Relaxed structures from a DFT study of Ge on Zr's site in Pb2ZrTiO6 (R3m)

They can include metastable forms and reference structures, such as a clean host or a free molecule. Learned potentials proposed many of the starting structures, and made any amorphous part.

A periodic cell (GeO36Pb12Ti6Zr5), relaxed in r2SCAN:
60
Lattice="5.7339 -6.621 -4.7477 -2.867 8.2762 -4.7477 5.7339 6.621 4.7477" pbc="T T T"
O 4.352 2.48 -7.763
Ti 2.793 1.612 -6.217
O 4.299 0.825 -5.335
O 2.892 3.309 -5.305
O 4.33 5.73 -5.322
O 7.109 5.702 -5.314
O 5.717 -1.722 -5.224
O 1.429 5.879 -5.248
Pb 2.935 -1.627 -4.771
Pb 5.746 3.371 -4.808
Zr 5.79 0.002 -3.886
Zr 2.827 4.96 -3.887
Zr 8.618 5.027 -3.916
O 1.386 9.113 -3.021
O 7.26 -0.948 -2.85
O 4.199 -0.75 -2.855
O 5.704 1.771 -2.851
O 2.897 6.752 -2.878
O 8.592 6.756 -2.866
O 1.333 4.074 -2.835
O 7.118 4.086 -2.84
O 4.419 4.193 -2.847
O 4.171 9.116 -2.831
O 7.3 9.116 -2.838
Pb 5.989 -3.448 -2.51
Pb 2.869 1.476 -2.492
Pb 8.665 1.917 -2.456
Pb 5.681 6.428 -2.468
Pb 0.002 6.942 -2.529
Ti 2.874 -1.721 -1.503
Ti 0.047 3.333 -1.471
Ti 5.708 3.254 -1.486
Ti 2.94 8.235 -1.474
Ti 8.582 -1.549 -1.446
O 5.714 4.962 -0.551
O 1.411 7.48 -0.598
O 2.831 9.918 -0.565
O 8.589 -0.04 -0.454
O 2.868 0.13 -0.511
O 1.461 2.436 -0.495
O 4.259 2.467 -0.505
O 7.152 2.491 -0.536
O 10.03 2.463 -0.548
O 4.295 7.463 -0.518
O 7.183 7.452 -0.506
O 4.353 12.465 -0.477
Pb 5.645 0.009 -0.059
Pb 0.084 0.098 -0.058
Pb 2.862 4.809 -0.043
Pb 5.727 9.899 0.016
Ge 2.864 1.62 0.725
Zr 8.602 1.668 0.925
Zr 5.705 6.551 0.925
O 2.868 3.204 1.702
O 8.637 3.46 1.919
O 4.209 5.631 1.916
O 7.285 5.829 1.925
O 5.712 8.337 1.892
O 4.316 10.621 1.902
Pb 5.422 3.128 2.21

A periodic cell (GeO36Pb12Ti6Zr5, charge +2), relaxed in r2SCAN:
60
Lattice="5.7339 -6.621 -4.7477 -2.867 8.2762 -4.7477 5.7339 6.621 4.7477" pbc="T T T"
O 4.363 2.304 -7.587
Ti 2.883 1.656 -6.187
O 5.787 -1.691 -5.273
O 2.854 3.329 -5.254
O 7.095 5.756 -5.25
O 4.237 5.853 -5.264
O 4.224 0.772 -5.244
O 1.362 5.8 -5.201
Pb 5.874 3.201 -4.924
Pb 0.222 3.28 -4.789
Pb 2.879 -1.641 -4.745
Zr 5.729 0.001 -3.877
Zr 8.685 4.902 -3.933
Zr 2.944 4.966 -3.788
O 5.797 1.768 -2.879
O 7.105 4.079 -2.887
O 2.655 6.847 -2.879
O 4.097 9.083 -2.855
O 7.268 -0.835 -2.841
O 1.371 4.08 -2.827
O 8.468 6.652 -2.835
O 7.265 9.052 -2.83
O 4.252 -0.853 -2.742
O 4.363 4.133 -2.66
Pb 0.066 6.526 -2.47
Pb 6.01 6.558 -2.495
Pb 5.767 -3.264 -2.404
Pb 2.77 1.564 -2.443
Pb 8.561 1.562 -2.418
Ti 5.886 3.378 -1.595
Ti 8.617 -1.689 -1.476
Ti -0.083 3.279 -1.499
Ti 2.899 -1.6 -1.409
Ti 3.014 8.174 -1.446
O 1.321 7.6 -0.65
O 2.714 9.929 -0.652
O 4.259 2.627 -0.556
O 5.972 4.991 -0.551
O 8.597 -0.045 -0.534
O 1.443 2.409 -0.485
O 7.141 2.418 -0.54
O 10.011 2.476 -0.512
O 4.262 7.403 -0.451
O 7.154 7.537 -0.506
O 4.263 12.48 -0.5
O 2.744 0.084 -0.436
Pb 5.868 -0.085 -0.194
Pb 2.838 14.762 -0.061
Pb 2.79 4.774 -0.029
O 4.353 1.771 0.669
Ge 2.469 1.648 0.808
Zr 8.612 1.659 0.939
Zr 5.718 6.564 0.913
O 2.532 3.22 1.824
O 4.239 5.574 1.902
O 7.3 5.817 1.927
O 5.782 8.339 1.935
O 4.39 10.669 1.941
O 8.521 3.41 1.955
Pb 5.863 3.32 2.243

A periodic cell (GeO36Pb12Ti6Zr5, charge +4), relaxed in r2SCAN:
60
Lattice="5.7339 -6.621 -4.7477 -2.867 8.2762 -4.7477 5.7339 6.621 4.7477" pbc="T T T"
O 4.522 2.101 -7.814
O 1.595 2.64 -7.595
Ti 2.75 1.652 -6.311
O 4.338 0.603 -5.541
O 3.115 3.286 -5.383
O 6.027 -1.689 -5.32
O 1.28 5.597 -5.27
O 7.052 5.607 -5.275
O 4.234 5.894 -5.243
Pb 2.883 -1.602 -4.861
Pb 5.722 3.404 -4.869
Zr 5.722 -0.085 -3.858
Zr 2.887 4.879 -3.92
Zr 8.664 5.025 -3.882
O 1.398 9.138 -2.958
O 4.339 -1.149 -2.891
O 5.032 1.663 -2.891
O 1.744 3.435 -2.883
O -1.081 4.389 -2.858
O 8.323 6.727 -2.88
O 7.327 -0.759 -2.8
O 1.77 -0.267 -2.836
O 7.185 3.876 -2.81
O 4.492 4.376 -2.791
O 2.219 6.556 -2.789
O 4.226 8.849 -2.848
Pb 5.877 -3.346 -2.551
Pb 5.785 6.621 -2.575
Pb 8.585 1.677 -2.493
Pb 0.175 7.124 -2.331
Pb 2.883 1.615 -2.243
Ti 2.886 -1.76 -1.515
Ti -0.071 3.324 -1.523
Ti 5.76 3.404 -1.49
Ti 8.578 -1.565 -1.424
Ti 2.975 8.321 -1.423
O 3.136 0.119 -0.581
O 7.01 2.293 -0.573
O 8.739 -0.021 -0.472
O 1.443 2.184 -0.508
O 4.114 2.572 -0.515
O 9.954 2.692 -0.524
O 4.217 7.319 -0.537
O 7.125 7.615 -0.544
O 1.329 7.681 -0.485
O 3.043 9.905 -0.492
O 4.215 12.652 -0.539
O 5.912 4.92 -0.441
Pb 5.615 0.073 -0.137
Pb 2.829 4.797 -0.083
Pb 5.77 9.91 -0.088
Ge 2.863 1.613 0.767
Zr 8.528 1.695 0.899
Zr 5.692 6.651 0.911
O 2.698 3.157 1.765
O 8.273 3.479 1.879
O 5.374 8.392 1.911
O 4.354 5.55 1.972
Pb 5.402 3.25 2.198
Pb 5.796 6.619 4.569

A periodic cell (GeO36Pb12Ti6Zr5, charge -2), relaxed in r2SCAN:
60
Lattice="5.7339 -6.621 -4.7477 -2.867 8.2762 -4.7477 5.7339 6.621 4.7477" pbc="T T T"
O 4.349 2.385 -7.605
O 1.598 2.509 -7.541
Ti 2.832 1.639 -6.211
O 5.751 -1.671 -5.254
O 4.364 0.847 -5.306
O 3.047 3.357 -5.323
O 4.202 5.961 -5.27
O 1.359 5.748 -5.221
O 7.079 5.747 -5.223
Pb 5.721 3.305 -4.795
Pb 2.902 8.281 -4.703
Zr 5.706 -0.012 -3.856
Zr 2.824 4.943 -3.893
Zr 8.596 5.05 -3.89
O 4.554 4.274 -2.995
O 5.743 1.768 -2.885
O 7.236 3.997 -2.866
O 4.223 9.041 -2.866
O 4.188 -0.931 -2.842
O 7.23 -0.834 -2.832
O 1.441 3.979 -2.802
O 2.975 6.671 -2.83
O 8.666 6.723 -2.776
O 1.473 8.85 -2.684
Pb 5.926 -3.343 -2.47
Pb 8.502 1.688 -2.465
Pb 5.524 6.555 -2.528
Pb -0.043 6.833 -2.467
Pb 2.809 1.705 -2.214
Ti 2.917 -1.707 -1.538
Ti 8.618 -1.659 -1.468
Ti 5.795 3.35 -1.547
Ti -0.079 3.374 -1.515
Ti 2.838 8.276 -1.428
O 4.264 2.778 -0.799
O 2.702 -0.134 -0.623
O 8.568 0.03 -0.554
O 1.217 2.392 -0.584
O 9.916 2.577 -0.577
O 5.875 5.041 -0.633
O 4.345 7.383 -0.576
O 4.242 12.353 -0.617
O 7.118 2.451 -0.511
O 2.97 9.884 -0.495
O 1.496 7.39 -0.447
O 7.244 7.529 -0.427
Pb 0.319 0.18 -0.089
Pb 8.52 4.945 -0.065
Pb 2.783 4.838 0.018
Pb 5.644 9.895 -0.028
Zr 8.675 1.594 0.87
Zr 5.69 6.617 0.867
Ge 2.977 1.668 1.131
O 4.444 10.765 1.825
O 8.461 3.359 1.864
O 4.21 5.61 1.868
O 7.156 5.633 1.856
O 5.605 8.347 1.878
O 2.614 3.39 2.052
Pb 5.939 3.371 2.236

A periodic cell (GeO36Pb12Ti6Zr5, charge -1, atomic moments summing to 0.9 μB), relaxed in r2SCAN:
60
Lattice="5.7339 -6.621 -4.7477 -2.867 8.2762 -4.7477 5.7339 6.621 4.7477" pbc="T T T"
O 4.397 2.43 -7.642
O 1.614 2.495 -7.565
Ti 2.804 1.625 -6.199
O 5.71 -1.651 -5.284
O 4.336 0.84 -5.306
O 3.002 3.325 -5.309
O 1.401 5.776 -5.255
O 4.302 5.811 -5.296
O 7.129 5.756 -5.277
Pb 5.662 3.306 -4.768
Zr 5.736 -0.009 -3.859
Zr 2.812 4.947 -3.897
Zr 8.559 5.047 -3.878
O 4.187 -0.896 -2.864
O 7.234 -0.935 -2.861
O 4.43 4.184 -2.87
O 2.939 6.71 -2.869
O 1.495 9.034 -2.851
O 4.237 9.045 -2.86
O 5.69 1.745 -2.84
O 1.356 4.032 -2.849
O 7.155 4.028 -2.834
O 8.691 6.742 -2.806
Pb 5.99 -3.375 -2.489
Pb 8.598 1.81 -2.46
Pb 5.494 6.532 -2.497
Pb -0.078 6.812 -2.463
Pb 2.857 1.66 -2.257
Ti 2.924 -1.689 -1.512
Ti 8.63 -1.609 -1.458
Ti 5.757 3.305 -1.476
Ti -0.037 3.375 -1.515
Ti 2.852 8.292 -1.459
O 2.791 -0.061 -0.585
O 1.279 2.437 -0.571
O 4.281 2.547 -0.567
O 9.936 2.55 -0.575
O 5.75 4.988 -0.574
O 4.297 7.418 -0.567
O 4.284 12.383 -0.565
O 8.586 -0.005 -0.535
O 7.126 2.446 -0.51
O 1.432 7.473 -0.531
O 7.2 7.485 -0.47
O 2.927 9.912 -0.534
Pb 0.303 0.162 -0.08
Pb 5.746 0.063 0.003
Pb 2.853 4.803 0.007
Pb 8.583 4.961 -0.019
Pb 5.636 9.931 -0.026
Zr 8.674 1.616 0.895
Zr 5.699 6.616 0.885
Ge 2.981 1.655 1.067
O 4.358 10.701 1.839
O 2.77 3.291 1.898
O 8.503 3.383 1.879
O 4.201 5.632 1.873
O 7.176 5.697 1.896
O 5.607 8.348 1.888
Pb 5.883 3.376 2.284

A periodic cell (GeO36Pb12Ti6Zr5, charge +1, atomic moments summing to 0.9 μB), relaxed in r2SCAN:
60
Lattice="5.7339 -6.621 -4.7477 -2.867 8.2762 -4.7477 5.7339 6.621 4.7477" pbc="T T T"
O 4.311 2.375 -7.763
Ti 2.848 1.658 -6.232
O 4.301 0.815 -5.337
O 2.884 3.328 -5.318
O 7.096 5.672 -5.334
O 1.457 5.833 -5.29
O 4.311 5.758 -5.319
O 5.837 -1.731 -5.241
Pb 5.706 -6.5 -4.776
Pb 0.114 3.231 -4.763
Pb 5.799 3.374 -4.822
Zr 8.666 5 -3.955
Zr 5.744 0.019 -3.887
Zr 2.887 4.987 -3.848
O 1.328 9.155 -3.013
O 7.275 -0.929 -2.861
O 7.16 4.07 -2.876
O 8.469 6.719 -2.867
O 2.778 6.771 -2.864
O 7.266 9.121 -2.85
O 4.274 -0.858 -2.84
O 1.592 -0.757 -2.829
O 5.792 1.747 -2.81
O 1.401 4.034 -2.849
O 4.445 4.166 -2.815
O 4.141 9.1 -2.834
Pb 2.706 1.548 -2.484
Pb 8.507 1.884 -2.47
Pb 5.918 6.505 -2.471
Pb 0.053 6.9 -2.522
Pb 5.772 -3.278 -2.445
Ti 2.857 -1.693 -1.508
Ti 8.554 -1.548 -1.46
Ti -0.045 3.34 -1.51
Ti 5.683 3.287 -1.497
Ti 2.967 8.216 -1.468
O 7.215 2.511 -0.556
O 5.869 4.99 -0.554
O 1.411 7.51 -0.584
O 2.823 9.935 -0.589
O 8.626 -0.032 -0.477
O 2.971 0.129 -0.514
O 1.526 2.376 -0.512
O 4.338 2.522 -0.463
O 10.068 2.463 -0.529
O 4.3 7.459 -0.491
O 7.185 7.509 -0.522
O 4.369 12.531 -0.442
Pb 5.515 0.054 -0.084
Pb 2.73 4.759 -0.072
Pb 8.562 4.985 -0.027
Ge 2.757 1.592 0.746
Zr 8.539 1.675 0.925
Zr 5.672 6.538 0.922
O 2.836 3.183 1.71
O 8.595 3.452 1.93
O 4.237 5.572 1.916
O 5.805 8.325 1.904
O 4.375 10.652 1.927
Pb 5.261 3.079 2.159

A periodic cell (GeO36Pb12Ti6Zr5, charge +3, atomic moments summing to 0.9 μB), relaxed in r2SCAN:
60
Lattice="5.7339 -6.621 -4.7477 -2.867 8.2762 -4.7477 5.7339 6.621 4.7477" pbc="T T T"
O 4.4 2.279 -7.776
Ti 2.834 1.637 -6.247
O 4.188 0.624 -5.371
O 3.083 3.297 -5.372
O 5.974 -1.754 -5.276
O 7.038 5.584 -5.302
O 4.236 5.86 -5.324
O 1.272 5.642 -5.185
Pb 5.729 3.314 -4.899
Pb 2.891 -1.55 -4.84
Pb 0.08 3.255 -4.837
Zr 5.723 -0.081 -3.903
Zr 2.94 4.974 -3.884
Zr 8.635 4.963 -3.914
O 1.437 9.279 -2.994
O 4.348 -1.145 -2.858
O 1.813 -0.258 -2.852
O 5.067 1.668 -2.874
O 1.744 3.498 -2.892
O -1.169 4.259 -2.853
O 8.363 6.708 -2.889
O 7.284 9.223 -2.861
O 7.335 -0.73 -2.824
O 7.182 3.834 -2.838
O 4.542 4.334 -2.835
O 2.663 6.71 -2.829
O 4.239 8.949 -2.826
Pb 5.907 -3.386 -2.538
Pb 8.584 1.664 -2.497
Pb 5.771 6.694 -2.543
Pb 0.014 6.838 -2.548
Pb 2.899 1.646 -2.231
Ti 2.913 -1.74 -1.488
Ti 8.592 -1.582 -1.458
Ti -0.1 3.295 -1.512
Ti 5.758 3.407 -1.511
Ti 2.912 8.219 -1.448
O 1.413 2.161 -0.554
O 6.991 2.282 -0.579
O 7.082 7.622 -0.563
O 2.991 9.933 -0.567
O 8.747 -0.042 -0.479
O 3.144 0.129 -0.535
O 4.078 2.626 -0.544
O 9.941 2.642 -0.529
O 5.921 4.928 -0.465
O 4.219 7.348 -0.499
O 1.327 7.631 -0.516
O 4.211 12.694 -0.513
Pb 0.047 0.024 -0.057
Pb 5.624 0.078 -0.071
Pb 2.849 4.821 -0.089
Ge 2.821 1.626 0.794
Zr 8.533 1.715 0.911
Zr 5.703 6.626 0.912
O 2.635 3.23 1.716
O 8.272 3.502 1.916
O 4.331 5.538 1.939
O 5.419 8.352 1.914
Pb 5.474 3.16 2.24

A periodic cell (GeO36Pb12Ti6Zr5, charge +4), relaxed in r2SCAN:
60
Lattice="5.7339 -6.621 -4.7477 -2.867 8.2762 -4.7477 5.7339 6.621 4.7477" pbc="T T T"
O 4.107 2.718 -7.764
O 3.536 -0.009 -7.636
Ti 2.848 1.723 -6.256
O 4.513 1.059 -5.409
O 2.665 3.309 -5.319
O 1.509 6.099 -5.299
O 5.433 -1.637 -5.234
O 4.418 5.616 -5.236
O 7.23 5.885 -5.228
Pb 5.74 3.334 -4.971
Zr 8.617 4.872 -3.917
Zr 2.818 5.058 -3.911
Zr 5.785 0.059 -3.827
O 1.053 8.583 -3.009
O 3.936 -0.198 -2.873
O 0.694 1.811 -2.931
O 6.031 1.807 -2.859
O 0.977 4.806 -2.851
O 3.159 -3.144 -2.841
O 7.165 -1.016 -2.781
O 3.864 3.594 -2.788
O 6.947 4.31 -2.792
O 3.186 6.704 -2.799
O 7.173 8.813 -2.847
O 4.092 9.249 -2.789
Pb 5.955 -3.361 -2.567
Pb 8.593 1.613 -2.486
Pb 5.782 6.594 -2.542
Pb -0.02 6.714 -2.298
Pb 2.847 1.687 -2.216
Ti 2.817 -1.752 -1.534
Ti 5.817 3.274 -1.487
Ti -0.09 3.365 -1.456
Ti 2.997 8.208 -1.46
Ti 8.613 -1.565 -1.403
O 2.522 0.2 -0.565
O 1.562 2.723 -0.593
O 1.481 7.24 -0.642
O 7.359 7.239 -0.617
O 2.607 9.878 -0.557
O 8.46 -0.027 -0.45
O 4.302 2.174 -0.506
O 10.17 2.325 -0.525
O 7.216 2.613 -0.494
O 5.518 4.925 -0.536
O 4.443 12.22 -0.546
O 4.389 7.675 -0.403
Pb 0.071 0.011 -0.129
Pb 5.62 0.027 -0.108
Pb 2.9 4.783 -0.071
Pb 8.595 5.046 -0.115
Pb 5.758 9.937 -0.116
Ge 2.799 1.53 0.839
Zr 8.606 1.668 0.944
Zr 5.773 6.553 0.88
O 3.058 3.102 1.764
O 7.135 5.533 1.907
O 4.266 10.31 1.861
O 4.195 5.84 1.973
Pb 5.572 3.291 2.213

A periodic cell (GeO36Pb12Ti6Zr5, charge +2), relaxed in HSE06:
60
Lattice="5.7339 -6.621 -4.7477 -2.867 8.2762 -4.7477 5.7339 6.621 4.7477" pbc="T T T"
O 4.431 2.391 -7.618
Ti 2.852 1.643 -6.154
O 5.788 -1.666 -5.319
O 4.28 0.843 -5.288
O 2.854 3.302 -5.259
O 1.373 5.717 -5.262
O 4.199 5.905 -5.269
O 7.054 5.798 -5.196
Pb 5.797 3.175 -4.817
Pb -2.712 8.162 -4.769
Pb 0.224 3.314 -4.735
Zr 5.672 -0.015 -3.898
Zr 8.672 4.891 -3.922
Zr 2.947 4.961 -3.787
O 7.277 -0.738 -2.908
O 5.839 1.76 -2.909
O 8.56 6.667 -2.86
O 2.697 6.828 -2.884
O 4.085 9.094 -2.869
O 4.266 -0.968 -2.817
O 0.136 1.707 -2.762
O 1.388 4.092 -2.832
O 7.096 4.135 -2.84
O 7.274 9.024 -2.823
O 4.392 4.096 -2.749
Pb 8.431 1.45 -2.476
Pb 6.059 6.533 -2.502
Pb 0.094 6.552 -2.459
Pb 5.583 -3.225 -2.347
Pb 2.767 1.608 -2.325
Ti 2.86 -1.65 -1.463
Ti -0.136 3.297 -1.506
Ti 5.889 3.397 -1.55
Ti 8.64 -1.71 -1.446
Ti 3.036 8.186 -1.423
O 1.383 7.548 -0.67
O 2.707 -0.102 -0.624
O 4.252 2.577 -0.583
O 5.865 4.978 -0.553
O 2.738 9.905 -0.624
O 4.247 12.368 -0.553
O 8.511 -0.022 -0.546
O 7.146 2.471 -0.548
O 10.065 2.49 -0.484
O 7.194 7.471 -0.517
O 1.499 2.462 -0.432
O 4.271 7.416 -0.44
Pb 5.87 -0.135 -0.149
Pb 8.574 4.885 0.003
Pb 2.789 4.977 -0.006
O 4.183 1.757 0.604
Zr 8.646 1.571 0.893
Ge 2.404 1.964 0.997
Zr 5.732 6.577 0.952
O 8.52 3.322 1.878
O 2.615 3.434 1.936
O 4.223 5.685 1.942
O 7.254 5.664 1.861
O 4.402 10.654 1.928
Pb 5.957 3.236 2.219

A periodic cell (GeO36Pb12Ti6Zr5, charge +1, net moment 1 μB), relaxed in HSE06:
60
Lattice="5.7339 -6.621 -4.7477 -2.867 8.2762 -4.7477 5.7339 6.621 4.7477" pbc="T T T"
O 4.244 2.382 -7.749
Ti 2.831 1.665 -6.207
O 4.312 0.837 -5.35
O 7.109 5.68 -5.386
O 5.802 -1.718 -5.28
O 2.859 3.319 -5.315
O 4.319 5.774 -5.34
O 1.466 5.866 -5.296
Pb 2.897 -1.601 -4.716
Pb 0.126 3.236 -4.709
Pb 5.736 3.345 -4.742
Zr 5.782 0.032 -3.878
Zr 8.673 5.007 -3.939
Zr 2.886 5.006 -3.846
O 1.283 9.171 -3.056
O 7.294 -0.945 -2.879
O 4.296 -0.83 -2.867
O 5.839 1.765 -2.855
O 1.399 4.057 -2.864
O 7.171 4.097 -2.912
O 4.451 4.17 -2.857
O 8.492 6.704 -2.881
O 2.82 6.781 -2.862
O 4.091 9.148 -2.855
O 7.22 9.085 -2.853
O 1.601 -0.792 -2.829
Pb 0.034 6.881 -2.462
Pb 2.213 11.226 -2.478
Pb 5.728 -3.264 -2.406
Pb 2.745 1.569 -2.428
Pb 8.544 1.914 -2.438
Pb 5.937 6.497 -2.442
Ti 2.831 -1.722 -1.49
Ti 8.524 -1.499 -1.453
Ti 5.725 3.315 -1.485
Ti -0.046 3.353 -1.486
Ti 3.001 8.153 -1.464
O 2.787 9.945 -0.654
O 7.255 2.536 -0.573
O 5.844 5.012 -0.58
O 1.44 7.49 -0.612
O 8.611 -0.015 -0.493
O 2.922 0.139 -0.515
O 1.537 2.406 -0.514
O 4.421 2.542 -0.549
O 10.092 2.476 -0.531
O 4.313 7.461 -0.493
O 7.212 7.481 -0.528
O 4.4 12.495 -0.454
Pb 5.501 0.084 -0.092
Pb 2.802 4.745 -0.063
Pb 11.387 0.097 -0.013
Ge 2.648 1.533 0.764
Zr 8.516 1.692 0.953
Zr 5.705 6.516 0.955
O 2.879 3.139 1.665
O 8.645 3.454 1.94
O 4.245 5.526 1.894
O 5.808 8.312 1.888
O 4.369 10.633 1.911

A periodic cell (GeO36Pb12Ti6Zr5), relaxed in HSE06:
60
Lattice="5.7339 -6.621 -4.7477 -2.867 8.2762 -4.7477 5.7339 6.621 4.7477" pbc="T T T"
O 4.358 2.483 -7.79
Ti 2.775 1.608 -6.191
O 4.29 0.841 -5.351
O 2.889 3.307 -5.32
O 4.336 5.746 -5.339
O 7.111 5.72 -5.331
O 1.424 5.875 -5.264
O 5.726 -1.722 -5.246
Pb 5.738 3.365 -4.77
Pb 2.938 -1.634 -4.719
Zr 5.795 0.009 -3.871
Zr 2.835 4.965 -3.876
Zr 8.61 5.034 -3.906
O 1.376 9.112 -3.05
O 7.261 -0.945 -2.86
O 4.21 -0.767 -2.877
O 5.714 1.769 -2.858
O 1.332 4.078 -2.856
O 7.112 4.098 -2.859
O 4.413 4.185 -2.86
O 2.889 6.75 -2.883
O 8.585 6.756 -2.869
O 4.176 9.105 -2.84
O 7.295 9.109 -2.847
Pb 6.003 -3.446 -2.49
Pb 2.879 1.482 -2.467
Pb -0.006 6.958 -2.503
Pb 8.674 1.928 -2.43
Pb 5.678 6.423 -2.445
Ti 2.872 -1.74 -1.485
Ti 0.05 3.345 -1.456
Ti 5.717 3.253 -1.471
Ti 2.952 8.233 -1.452
Ti 8.587 -1.53 -1.426
O 10.034 2.481 -0.553
O 5.712 4.954 -0.562
O 1.419 7.487 -0.608
O 2.832 9.914 -0.584
O 8.594 -0.036 -0.465
O 2.876 0.131 -0.548
O 1.456 2.445 -0.536
O 4.27 2.468 -0.541
O 7.148 2.5 -0.543
O 7.182 7.448 -0.512
O 4.286 7.458 -0.522
O 4.359 12.463 -0.49
Pb 5.638 0.019 -0.023
Pb 0.091 0.105 -0.021
Pb 2.864 4.795 -0.011
Pb 5.72 9.896 0.053
Ge 2.86 1.604 0.718
Zr 8.603 1.667 0.948
Zr 5.707 6.547 0.946
O 2.87 3.182 1.666
O 8.632 3.448 1.919
O 4.205 5.628 1.906
O 7.277 5.805 1.917
O 5.703 8.334 1.88
O 4.31 10.633 1.884
Pb 5.411 3.114 2.23

A periodic cell (GeO36Pb12Ti6Zr5, charge -1, net moment 1 μB), relaxed in HSE06:
60
Lattice="5.7339 -6.621 -4.7477 -2.867 8.2762 -4.7477 5.7339 6.621 4.7477" pbc="T T T"
O 2.976 0.128 -7.571
O 4.384 2.45 -7.612
Ti 2.793 1.629 -6.183
O 5.682 -1.638 -5.318
O 4.32 0.843 -5.302
O 2.96 3.317 -5.303
O 1.426 5.754 -5.303
O 4.306 5.819 -5.306
O 7.145 5.789 -5.29
Pb 5.668 3.305 -4.726
Zr 2.807 4.95 -3.884
Zr 8.569 5.064 -3.886
Zr 5.737 -0.008 -3.848
Ge 0.096 9.93 -3.551
O 7.226 -0.958 -2.877
O 4.196 -0.911 -2.882
O 5.718 1.753 -2.872
O 1.326 4.064 -2.867
O 7.141 4.056 -2.877
O 4.427 4.198 -2.897
O 2.923 6.721 -2.89
O 4.225 9.062 -2.887
O 1.493 9.044 -2.817
O 7.346 9.104 -2.837
Pb 5.489 6.52 -2.481
Pb 5.947 -3.341 -2.429
Pb 8.621 1.833 -2.447
Pb -0.096 6.757 -2.404
Pb 2.88 1.66 -2.182
Ti 2.931 -1.713 -1.511
Ti 5.78 3.318 -1.476
Ti -0.043 3.376 -1.505
Ti 8.632 -1.6 -1.44
Ti 2.846 8.284 -1.426
O 2.777 -0.123 -0.641
O 8.586 -0.012 -0.551
O 1.254 2.463 -0.615
O 9.948 2.534 -0.585
O 4.352 2.575 -0.623
O 5.749 5.005 -0.608
O 4.287 7.416 -0.589
O 4.3 12.341 -0.586
O 7.158 2.481 -0.544
O 1.441 7.441 -0.542
O 7.204 7.486 -0.491
O 2.912 9.887 -0.531
Pb 0.312 0.183 -0.038
Pb 2.864 4.792 0.047
Pb 8.594 4.957 0
Pb 5.645 9.923 0.004
Pb 5.72 0.076 0.051
Zr 8.682 1.612 0.892
Zr 5.698 6.604 0.885
O 4.336 10.696 1.837
O 2.789 3.294 1.926
O 8.528 3.375 1.852
O 4.193 5.635 1.853
O 7.165 5.659 1.857
O 5.602 8.346 1.853
Pb 5.888 3.378 2.307

A periodic cell (GeO36Pb12Ti6Zr5, charge -2), relaxed in HSE06:
60
Lattice="5.7339 -6.621 -4.7477 -2.867 8.2762 -4.7477 5.7339 6.621 4.7477" pbc="T T T"
O 4.356 2.406 -7.598
Ti 2.827 1.638 -6.198
O 5.723 -1.664 -5.278
O 4.357 0.855 -5.306
O 3.025 3.346 -5.324
O 1.374 5.738 -5.254
O 4.217 5.957 -5.277
O 7.086 5.771 -5.232
Pb 5.72 3.307 -4.762
Pb 2.881 8.294 -4.648
Zr 2.821 4.944 -3.887
Zr 8.605 5.058 -3.884
Zr 5.703 -0.014 -3.846
O 4.534 4.28 -3
O 4.184 -0.938 -2.862
O 5.753 1.761 -2.899
O 7.214 4.016 -2.896
O 2.946 6.685 -2.856
O 4.226 9.048 -2.891
O 7.217 -0.869 -2.85
O 1.421 3.99 -2.831
O 8.687 6.73 -2.796
O 7.333 9.116 -2.816
O 1.473 8.871 -2.657
Pb 5.514 6.544 -2.502
Pb 5.951 -3.344 -2.433
Pb 8.508 1.701 -2.436
Pb -0.049 6.826 -2.423
Pb 2.819 1.71 -2.172
Ti 2.929 -1.722 -1.535
Ti -0.092 3.385 -1.507
Ti 5.809 3.363 -1.538
Ti 8.62 -1.656 -1.441
Ti 2.829 8.275 -1.401
O 4.308 2.79 -0.812
O 2.688 -0.171 -0.665
O 8.575 0.026 -0.574
O 1.187 2.412 -0.622
O 9.918 2.568 -0.594
O 5.869 5.049 -0.648
O 4.34 7.385 -0.598
O 4.253 12.332 -0.629
O 7.133 2.467 -0.539
O 1.499 7.378 -0.458
O 7.253 7.527 -0.452
O 2.959 9.867 -0.503
Pb 0.328 0.187 -0.051
Pb 8.53 4.944 -0.031
Pb 5.655 9.897 0.009
Pb 2.794 4.824 0.067
Zr 8.684 1.595 0.869
Zr 5.682 6.607 0.862
Ge 2.99 1.671 1.17
O 8.466 3.357 1.846
O 4.205 5.615 1.85
O 7.144 5.613 1.827
O 5.592 8.34 1.848
O 4.427 10.765 1.82
O 2.638 3.379 2.072
Pb 5.956 3.372 2.254

A periodic cell (GeO36Pb12Ti6Zr5, charge +1, net moment 1 μB), relaxed in HSE06:
60
Lattice="5.7339 -6.621 -4.7477 -2.867 8.2762 -4.7477 5.7339 6.621 4.7477" pbc="T T T"
O 4.415 2.433 -7.759
Ti 2.742 1.605 -6.196
O 4.391 5.672 -5.376
O 7.124 5.693 -5.364
O 4.287 0.84 -5.311
O 2.912 3.301 -5.32
O 1.483 5.866 -5.311
O 5.694 -1.728 -5.221
Pb 5.556 3.477 -4.909
Pb 3.044 -1.614 -4.767
Pb 2.783 8.254 -4.758
Zr 2.787 4.923 -3.864
Zr 8.591 5.07 -3.924
Zr 5.797 0.074 -3.823
O 1.425 9 -2.978
O 7.253 -0.989 -2.855
O 4.221 -0.793 -2.885
O 4.4 4.16 -2.905
O 2.96 6.703 -2.886
O 1.31 4.042 -2.838
O 7.112 4.077 -2.835
O 8.628 6.744 -2.841
O 4.217 9.069 -2.834
O 7.311 9.117 -2.843
O 5.626 1.737 -2.711
Pb 2.854 1.501 -2.468
Pb 8.838 1.872 -2.484
Pb 5.461 6.56 -2.476
Pb -0.097 6.887 -2.456
Pb 5.766 -3.307 -2.434
Ti 5.933 3.357 -1.601
Ti 2.846 -1.725 -1.502
Ti 8.595 -1.503 -1.442
Ti 0.074 3.339 -1.433
Ti 2.865 8.274 -1.444
O 5.639 4.942 -0.567
O 1.42 7.457 -0.557
O 2.86 9.913 -0.579
O 2.933 0.11 -0.533
O 1.402 2.399 -0.541
O 7.179 2.549 -0.513
O 10.031 2.457 -0.547
O 4.258 7.454 -0.538
O 7.176 7.464 -0.483
O 4.388 12.455 -0.471
O 8.596 -0.048 -0.448
O 4.225 2.392 -0.445
Pb 0.075 0.184 -0.01
Pb 2.845 4.859 -0.037
Pb 5.624 9.875 0.024
Ge 2.901 1.486 0.769
Zr 8.584 1.683 0.931
Zr 5.729 6.522 0.906
O 3.076 3.125 1.53
O 8.671 3.443 1.936
O 4.195 5.632 1.895
O 7.271 5.8 1.948
O 5.625 8.305 1.866
O 4.267 10.623 1.868
Pb 5.466 3.165 2.203
